Relaxed structures: Y2Cu3InGa4

In Y2Cu3InGa4, one Ga atom in 12 (site 1 of 3) was replaced by Al, Zn or Sn. All runs used one cell of 30 atoms, in which the atoms and the lattice relaxed.

Y2Cu3InGa4 (C222), relaxed in r2SCAN:
{"group": "C222", "cell": {"a": 5.781, "b": 5.811, "c": 10.657}, "sites": [["Cu", "2a", 0, 0, 0], ["Cu", "4k", 0.25, 0.25, 0.6263], ["Ga", "2c", 0, 0.5, 0.5], ["Ga", "2d", 0, 0, 0.5], ["Ga", "4k", 0.25, 0.25, 0.8445], ["In", "2b", 0, 0.5, 0], ["Y", "4k", 0.25, 0.25, 0.2639]]}

Y2Cu3InGa4 (C222), relaxed in PBEsol:
{"group": "C222", "cell": {"a": 5.738, "b": 5.769, "c": 10.587}, "sites": [["Cu", "2a", 0, 0, 0], ["Cu", "4k", 0.25, 0.25, 0.6263], ["Ga", "2c", 0, 0.5, 0.5], ["Ga", "2d", 0, 0, 0.5], ["Ga", "4k", 0.25, 0.25, 0.8443], ["In", "2b", 0, 0.5, 0], ["Y", "4k", 0.25, 0.25, 0.2634]]}

Y2Cu3InGa4 (C222), relaxed in HSE06:
{"group": "C222", "cell": {"a": 5.805, "b": 5.837, "c": 10.756}, "sites": [["Cu", "2a", 0, 0, 0], ["Cu", "4k", 0.25, 0.25, 0.6272], ["Ga", "2c", 0, 0.5, 0.5], ["Ga", "2d", 0, 0, 0.5], ["Ga", "4k", 0.25, 0.25, 0.8447], ["In", "2b", 0, 0.5, 0], ["Y", "4k", 0.25, 0.25, 0.2627]]}

Al substituting for Ga (site 1 of 3) in Y2Cu3InGa4 (C222), 1 in 12, relaxed in r2SCAN:
{"group": "C222", "cell": {"a": 5.808, "b": 17.339, "c": 10.671}, "sites": [["Al", "2c", 0, 0.5, 0.5], ["Cu", "2a", 0, 0, 0], ["Cu", "4g", 0, 0.3333, 0], ["Cu", "4k", 0.25, 0.25, 0.625], ["Cu", "8l", 0.2496, 0.0831, 0.3726], ["Ga", "2d", 0, 0, 0.5], ["Ga", "4h", 0, 0.1662, 0.5], ["Ga", "4h", 0, 0.335, 0.5], ["Ga", "4k", 0.25, 0.25, 0.8435], ["Ga", "8l", 0.25, 0.0835, 0.1549], ["In", "2b", 0, 0.5, 0], ["In", "4g", 0, 0.1674, 0], ["Y", "4k", 0.25, 0.25, 0.2652], ["Y", "8l", 0.2489, 0.0836, 0.7377]]}

Al substituting for Ga (site 1 of 3) in Y2Cu3InGa4 (C222), 1 in 12, relaxed in PBEsol:
{"group": "C222", "cell": {"a": 5.765, "b": 17.211, "c": 10.609}, "sites": [["Al", "2c", 0, 0.5, 0.5], ["Cu", "2a", 0, 0, 0], ["Cu", "4g", 0, 0.3333, 0], ["Cu", "4k", 0.25, 0.25, 0.6253], ["Cu", "8l", 0.2494, 0.0831, 0.3726], ["Ga", "2d", 0, 0, 0.5], ["Ga", "4h", 0, 0.1663, 0.5], ["Ga", "4h", 0, 0.3348, 0.5], ["Ga", "4k", 0.25, 0.25, 0.8433], ["Ga", "8l", 0.2498, 0.4165, 0.1551], ["In", "2b", 0, 0.5, 0], ["In", "4g", 0, 0.1673, 0], ["Y", "4k", 0.25, 0.25, 0.2645], ["Y", "8l", 0.2488, 0.0836, 0.7384]]}

Al substituting for Ga (site 1 of 3) in Y2Cu3InGa4 (C222), 1 in 12, relaxed in HSE06:
{"group": "C222", "cell": {"a": 5.835, "b": 17.415, "c": 10.764}, "sites": [["Al", "2c", 0, 0.5, 0.5], ["Cu", "2a", 0, 0, 0], ["Cu", "4g", 0, 0.3333, 0], ["Cu", "4k", 0.25, 0.25, 0.6261], ["Cu", "8l", 0.2498, 0.417, 0.3722], ["Ga", "2d", 0, 0, 0.5], ["Ga", "4h", 0, 0.1663, 0.5], ["Ga", "4h", 0, 0.3347, 0.5], ["Ga", "4k", 0.25, 0.25, 0.8439], ["Ga", "8l", 0.25, 0.4166, 0.1549], ["In", "2b", 0, 0.5, 0], ["In", "4g", 0, 0.1672, 0], ["Y", "4k", 0.25, 0.25, 0.264], ["Y", "8l", 0.2487, 0.0836, 0.7386]]}

Zn substituting for Ga (site 1 of 3) in Y2Cu3InGa4 (C222), 1 in 12, relaxed in r2SCAN:
{"group": "C222", "cell": {"a": 5.815, "b": 17.381, "c": 10.624}, "sites": [["Cu", "2a", 0, 0, 0], ["Cu", "4g", 0, 0.3334, 0], ["Cu", "4k", 0.25, 0.25, 0.6254], ["Cu", "8l", 0.2481, 0.0836, 0.3743], ["Ga", "2d", 0, 0, 0.5], ["Ga", "4h", 0, 0.1673, 0.5], ["Ga", "4h", 0, 0.3348, 0.5], ["Ga", "4k", 0.25, 0.25, 0.8444], ["Ga", "8l", 0.2496, 0.4168, 0.156], ["In", "2b", 0, 0.5, 0], ["In", "4g", 0, 0.1666, 0], ["Y", "4k", 0.25, 0.25, 0.265], ["Y", "8l", 0.2494, 0.0836, 0.7357], ["Zn", "2c", 0, 0.5, 0.5]]}

Zn substituting for Ga (site 1 of 3) in Y2Cu3InGa4 (C222), 1 in 12, relaxed in PBEsol:
{"group": "C222", "cell": {"a": 5.768, "b": 17.242, "c": 10.57}, "sites": [["Cu", "2a", 0, 0, 0], ["Cu", "4g", 0, 0.3334, 0], ["Cu", "4k", 0.25, 0.25, 0.6254], ["Cu", "8l", 0.2481, 0.0835, 0.374], ["Ga", "2d", 0, 0, 0.5], ["Ga", "4h", 0, 0.1672, 0.5], ["Ga", "4h", 0, 0.3349, 0.5], ["Ga", "4k", 0.25, 0.25, 0.844], ["Ga", "8l", 0.2497, 0.4168, 0.1561], ["In", "2b", 0, 0.5, 0], ["In", "4g", 0, 0.1667, 0], ["Y", "4k", 0.25, 0.25, 0.2646], ["Y", "8l", 0.2496, 0.0835, 0.7361], ["Zn", "2c", 0, 0.5, 0.5]]}

Zn substituting for Ga (site 1 of 3) in Y2Cu3InGa4 (C222), 1 in 12, relaxed in HSE06:
{"group": "C222", "cell": {"a": 5.844, "b": 17.468, "c": 10.726}, "sites": [["Cu", "2a", 0, 0, 0], ["Cu", "4g", 0, 0.3335, 0], ["Cu", "4k", 0.25, 0.25, 0.6267], ["Cu", "8l", 0.2474, 0.0839, 0.3735], ["Ga", "2d", 0, 0, 0.5], ["Ga", "4h", 0, 0.1676, 0.5], ["Ga", "4h", 0, 0.3347, 0.5], ["Ga", "4k", 0.25, 0.25, 0.845], ["Ga", "8l", 0.2494, 0.417, 0.1559], ["In", "2b", 0, 0.5, 0], ["In", "4g", 0, 0.1665, 0], ["Y", "4k", 0.25, 0.25, 0.2642], ["Y", "8l", 0.2486, 0.0839, 0.7373], ["Zn", "2c", 0, 0.5, 0.5]]}

Sn substituting for Ga (site 1 of 3) in Y2Cu3InGa4 (C222), 1 in 12, relaxed in r2SCAN:
{"group": "C222", "cell": {"a": 5.822, "b": 17.421, "c": 10.744}, "sites": [["Cu", "2a", 0, 0, 0], ["Cu", "4g", 0, 0.3333, 0], ["Cu", "4k", 0.25, 0.25, 0.6291], ["Cu", "8l", 0.2396, 0.0872, 0.3692], ["Ga", "2d", 0, 0, 0.5], ["Ga", "4h", 0, 0.1681, 0.5], ["Ga", "4h", 0, 0.3304, 0.5], ["Ga", "4k", 0.25, 0.25, 0.8459], ["Ga", "8l", 0.2494, 0.4166, 0.153], ["In", "2b", 0, 0.5, 0], ["In", "4g", 0, 0.1669, 0], ["Sn", "2c", 0, 0.5, 0.5], ["Y", "4k", 0.25, 0.25, 0.2611], ["Y", "8l", 0.2484, 0.0841, 0.7412]]}

Sn substituting for Ga (site 1 of 3) in Y2Cu3InGa4 (C222), 1 in 12, relaxed in PBEsol:
{"group": "C222", "cell": {"a": 5.78, "b": 17.291, "c": 10.672}, "sites": [["Cu", "2a", 0, 0, 0], ["Cu", "4g", 0, 0.3333, 0], ["Cu", "4k", 0.25, 0.25, 0.6293], ["Cu", "8l", 0.2395, 0.0873, 0.3693], ["Ga", "2d", 0, 0, 0.5], ["Ga", "4h", 0, 0.1683, 0.5], ["Ga", "4h", 0, 0.3305, 0.5], ["Ga", "4k", 0.25, 0.25, 0.8458], ["Ga", "8l", 0.2494, 0.4167, 0.1533], ["In", "2b", 0, 0.5, 0], ["In", "4g", 0, 0.1669, 0], ["Sn", "2c", 0, 0.5, 0.5], ["Y", "4k", 0.25, 0.25, 0.2605], ["Y", "8l", 0.2487, 0.084, 0.7416]]}

Sn substituting for Ga (site 1 of 3) in Y2Cu3InGa4 (C222), 1 in 12, relaxed in HSE06:
{"group": "C222", "cell": {"a": 5.844, "b": 17.489, "c": 10.844}, "sites": [["Cu", "2a", 0, 0, 0], ["Cu", "4g", 0, 0.3333, 0], ["Cu", "4k", 0.25, 0.25, 0.6302], ["Cu", "8l", 0.24, 0.087, 0.3684], ["Ga", "2d", 0, 0, 0.5], ["Ga", "4h", 0, 0.1679, 0.5], ["Ga", "4h", 0, 0.3303, 0.5], ["Ga", "4k", 0.25, 0.25, 0.8462], ["Ga", "8l", 0.2495, 0.4166, 0.1529], ["In", "2b", 0, 0.5, 0], ["In", "4g", 0, 0.1668, 0], ["Sn", "2c", 0, 0.5, 0.5], ["Y", "4k", 0.25, 0.25, 0.2598], ["Y", "8l", 0.2491, 0.0839, 0.7419]]}
